Computed properties of BaPb4SnS6 (C2/m)

This crystal was derived from Ba5SnS6 (C2/m) by replacing 80% of the Ba by Pb in an ordered pattern.

We optimised the atoms and lattice with plane-wave HSE06 in our DFT code, keeping the symmetry. For comparison we relaxed it with r2SCAN (our DFT code) and the machine-learned potential PET-MAD-S 1.6.

Computing times, on virtual CPUs of a shared AMD EPYC server
Method | k-points | One run
HSE06 (our DFT code) | 2×2×2 | 47 s on 1 CPU
r2SCAN (our DFT code) | 4×4×4 | 85 s on 1 CPU
SCAN (VASP) | 4×4×4 | not given
ωB97X (VASP) | 2×2×2 | not given
PET-MAD-S 1.6 | n/a | under 1 s on 1 CPU
One run is the wall time to compute the 12-atom cell from scratch, at fixed geometry with those k-points, plus any analysis of its bands, orbitals and charges, which differs between methods. Semilocal runs correct the energies, forces and stresses of HSE06 (our DFT code) for a coarse k-mesh, and a single run's time leaves them out.

Spin-orbit coupling is left out of the properties listed below, though the crystal holds Pb. The formation energy's elemental references include the S8 molecule. The HSE06 k-mesh is coarse, which can put its gap about 0.05 eV off.

The crystal is monoclinic (C2/m). Its primitive cell in fractional coordinates:
a, b, c = 7.369, 7.369, 7.362 Å; α, β, γ = 99.51°, 99.51°, 119.54°
S 0.2674 0.2674 0.7524
S 0.7326 0.7326 0.2476
S 0.9068 0.5694 0.7393
S 0.0932 0.4306 0.2607
S 0.4306 0.0932 0.2607
S 0.5694 0.9068 0.7393
Sn 0.5 0.5 0.5
Ba 0 0 0
Pb 0.6627 0.3373 0
Pb 0.3373 0.6627 0
Pb 0.8287 0.1713 0.5
Pb 0.1713 0.8287 0.5

Method | Band gap (eV) | Formation energy (eV/atom) | Volume per atom (Å³) | Bulk modulus (GPa)
HSE06 | 1.33 | −0.816 | 27.37 | n/a
r2SCAN | 1.06 | −0.927 | 27.45 | n/a
PET-MAD-S 1.6 | n/a | −0.945 | 27.57 | 49

In HSE06 the gap is direct. ωB97X typically makes a semiconductor's gap 4.2 eV too wide. The hybrid ωB97X in the program VASP disagrees on the band gap, giving 5.32 eV. PBEsol in our DFT code disagrees on the band gap, giving 0.68 eV.

At 0 K, HSE06 finds it unstable, with imaginary vibration at the zone centre (down to 51i cm⁻¹), though PBEsol in our DFT code finds no imaginary vibration at the zone centre. Its HSE06 energy of mixing from Ba5SnS6 and Pb5SnS6 in the C2/m structure is +4 meV/atom.